Relaxed structures: W2Ir9Pt

One point defect at a time was put into W2Ir9Pt: W vacancy; Pt vacancy; Ir-on-Pt antisite. The perfect cell has 48 atoms. Its lattice was held, and the atoms relaxed.

W2Ir9Pt (P4/mmm), relaxed in r2SCAN:
{"group": "P4/mmm", "cell": {"a": 3.874, "c": 11.595}, "sites": [["Ir", "1c", 0.5, 0.5, 0], ["Ir", "2e", 0, 0.5, 0.5], ["Ir", "2h", 0.5, 0.5, 0.3352], ["Ir", "4i", 0, 0.5, 0.173], ["Pt", "1a", 0, 0, 0], ["W", "2g", 0, 0, 0.3279]]}

W2Ir9Pt (P4/mmm), relaxed in PBEsol:
{"group": "P4/mmm", "cell": {"a": 3.86, "c": 11.548}, "sites": [["Ir", "1c", 0.5, 0.5, 0], ["Ir", "2e", 0, 0.5, 0.5], ["Ir", "2h", 0.5, 0.5, 0.3349], ["Ir", "4i", 0, 0.5, 0.1724], ["Pt", "1a", 0, 0, 0], ["W", "2g", 0, 0, 0.3284]]}

A neutral W vacancy in W2Ir9Pt (P4/mmm), 48-atom cell, relaxed in r2SCAN:
{"group": "I4mm", "cell": {"a": 7.749, "c": 23.189}, "sites": [["Ir", "8c", 0.2492, 0.2492, 0.8326], ["Ir", "8c", 0.2497, 0.2497, 0.4998], ["Ir", "8c", 0.2497, 0.2497, 0.6677], ["Ir", "8d", 0, 0.2461, 0.0865], ["Ir", "8d", 0, 0.2488, 0.5862], ["Ir", "8d", 0, 0.2492, 0.7503], ["Ir", "8d", 0, 0.2493, 0.4133], ["Ir", "8d", 0, 0.251, 0.9143], ["Ir", "8d", 0, 0.251, 0.2502], ["Pt", "2a", 0, 0, 0.001], ["Pt", "2a", 0, 0, 0.4999], ["Pt", "4b", 0, 0.5, 0.0018], ["W", "2a", 0, 0, 0.3336], ["W", "2a", 0, 0, 0.664], ["W", "2a", 0, 0, 0.8358], ["W", "4b", 0, 0.5, 0.1636], ["W", "4b", 0, 0.5, 0.3331]]}

A neutral W vacancy in W2Ir9Pt (P4/mmm), 48-atom cell, relaxed in PBEsol:
{"group": "I4mm", "cell": {"a": 7.719, "c": 23.097}, "sites": [["Ir", "8c", 0.2493, 0.2493, 0.8327], ["Ir", "8c", 0.2497, 0.2497, 0.4999], ["Ir", "8c", 0.2499, 0.2499, 0.6675], ["Ir", "8d", 0, 0.2463, 0.0863], ["Ir", "8d", 0, 0.2491, 0.586], ["Ir", "8d", 0, 0.2492, 0.7502], ["Ir", "8d", 0, 0.2494, 0.4137], ["Ir", "8d", 0, 0.2506, 0.2501], ["Ir", "8d", 0, 0.2509, 0.9145], ["Pt", "2a", 0, 0, 0.001], ["Pt", "2a", 0, 0, 0.5], ["Pt", "4b", 0, 0.5, 0.0018], ["W", "2a", 0, 0, 0.3336], ["W", "2a", 0, 0, 0.6643], ["W", "2a", 0, 0, 0.8356], ["W", "4b", 0, 0.5, 0.1641], ["W", "4b", 0, 0.5, 0.333]]}

A neutral Pt vacancy in W2Ir9Pt (P4/mmm), 48-atom cell, relaxed in r2SCAN:
{"group": "I4/mmm", "cell": {"a": 7.749, "c": 23.189}, "sites": [["Ir", "8h", 0.2498, 0.2498, 0.5], ["Ir", "16m", 0.25, 0.25, 0.1675], ["Ir", "16n", 0, 0.2476, 0.0846], ["Ir", "16n", 0, 0.2505, 0.2496], ["Ir", "16n", 0, 0.2511, 0.4137], ["Pt", "2b", 0, 0, 0.5], ["Pt", "4c", 0, 0.5, 0], ["W", "4e", 0, 0, 0.1622], ["W", "4e", 0, 0, 0.3363], ["W", "8g", 0, 0.5, 0.1631]]}

A neutral Pt vacancy in W2Ir9Pt (P4/mmm), 48-atom cell, relaxed in PBEsol:
{"group": "I4/mmm", "cell": {"a": 7.719, "c": 23.097}, "sites": [["Ir", "8h", 0.25, 0.25, 0.5], ["Ir", "16m", 0.25, 0.25, 0.1673], ["Ir", "16n", 0, 0.2476, 0.0844], ["Ir", "16n", 0, 0.2505, 0.2496], ["Ir", "16n", 0, 0.2508, 0.414], ["Pt", "2b", 0, 0, 0.5], ["Pt", "4c", 0, 0.5, 0], ["W", "4e", 0, 0, 0.1626], ["W", "4e", 0, 0, 0.336], ["W", "8g", 0, 0.5, 0.1633]]}

A neutral Ir-on-Pt antisite in W2Ir9Pt (P4/mmm), 48-atom cell, relaxed in r2SCAN:
{"group": "I4/mmm", "cell": {"a": 7.749, "c": 23.189}, "sites": [["Ir", "2a", 0, 0, 0], ["Ir", "8h", 0.249, 0.249, 0], ["Ir", "16m", 0.2497, 0.2497, 0.1675], ["Ir", "16n", 0, 0.2474, 0.0857], ["Ir", "16n", 0, 0.2503, 0.25], ["Ir", "16n", 0, 0.2505, 0.4135], ["Pt", "2b", 0, 0, 0.5], ["Pt", "4c", 0, 0.5, 0], ["W", "4e", 0, 0, 0.1644], ["W", "4e", 0, 0, 0.3362], ["W", "8g", 0, 0.5, 0.164]]}

A neutral Ir-on-Pt antisite in W2Ir9Pt (P4/mmm), 48-atom cell, relaxed in PBEsol:
{"group": "I4/mmm", "cell": {"a": 7.719, "c": 23.097}, "sites": [["Ir", "2a", 0, 0, 0], ["Ir", "8h", 0.249, 0.249, 0], ["Ir", "16m", 0.2498, 0.2498, 0.1673], ["Ir", "16n", 0, 0.2475, 0.0855], ["Ir", "16n", 0, 0.2502, 0.25], ["Ir", "16n", 0, 0.2505, 0.4138], ["Pt", "2b", 0, 0, 0.5], ["Pt", "4c", 0, 0.5, 0], ["W", "4e", 0, 0, 0.1647], ["W", "4e", 0, 0, 0.3359], ["W", "8g", 0, 0.5, 0.1643]]}
